Crystal record: Ho5Ni2In4 (Pbam)

The starting structure is Materials Project mp-1191532.

Method
VASP relaxed the atoms and the lattice in PBE, with PBE PAW potentials (Ni_pv, In_d, Ho_3), a 520 eV cutoff, Gaussian smearing of 0.1 eV and 3×2×8 k-points along the computed cell's own vectors. The spins are collinear and spin–orbit coupling is left out, so no moment has an orbital part. An atom's moment is the part within a sphere round it, so the atoms' moments needn't add up to the cell's.

Computing times, on virtual CPUs of a shared Intel Xeon server
Method | k-points | Work | Runs | Total CPU time
PBE (VASP) | 3×2×8 | 1 cell of 22 atoms, relaxed | 5 | 19 h
A total includes any relaxation, mostly from another method's geometry, and further runs for band edges, spin states, other properties or references, whose cells and meshes can differ.

The 4f electrons of Ho are frozen in the core, as in Ho³⁺, so no computed moment includes theirs. By Hund's rules the free ion has 10 μB, from spin and orbit together, and a crystal's field can lower that. The PBE formation energy is against the pure elements, each relaxed by the same method, and has no fitted corrections. In a test on known compounds, such values lay typically 0.05 eV per atom from measured enthalpies, and over 0.18 in one case of ten. It doesn't show whether the crystal is stable against other compounds.

Structure
The crystal is orthorhombic, Pbam (No. 55), with a = 7.964 Å, b = 17.818 Å, c = 3.594 Å. These and the sites are of the conventional cell, and the computed one has 22 atoms.

Element | Site | Position | Spin moment in PBE, without the 4f electrons of Ho (μB)
Ni | 4h | 0.0233, 0.3037, 1/2 | 0.00
In | 4h | 0.2932, 0.0686, 1/2 | 0.00
In | 4h | 0.4265, 0.3483, 1/2 | 0.00
Ho | 2a | 0, 0, 0 | 0.00
Ho | 4g | 0.2446, 0.2212, 0 | 0.00
Ho | 4g | 0.1149, 0.4115, 0 | 0.00

Results
Property | Method and value
Net spin moment of the 22-atom cell, without the 4f electrons of Ho | PBE gives 0.00 μB
Formation energy | PBE gives −0.534 eV/atom
Volume | PBE gives 23.18 Å³ per atom

In PBE the state given has no atom with a moment of 0.1 μB or more, and no gap or one of under 0.1 eV. Its spins started with sizes of 1.5 μB on Ni. The crystal was first relaxed from a start with parallel spins, and two other patterns of signs were then tried at that geometry. Both ended with much the same moments as the first. An order that wasn't tried may lie lower. The relaxation kept the symmetry of the atoms and their starting spins. Any distortions of under 0.02 Å were then averaged out.

Experiment
The measured lattice constant c is 3.5735 Å at 300 K (Ritter et al., 2015), while PBE gives 3.594 Å. The measured lattice constant a is 7.8862 Å at 300 K (Ritter et al., 2015), while PBE gives 7.964 Å. The measured lattice constant b is 17.7823 Å at 300 K (Ritter et al., 2015), while PBE gives 17.818 Å.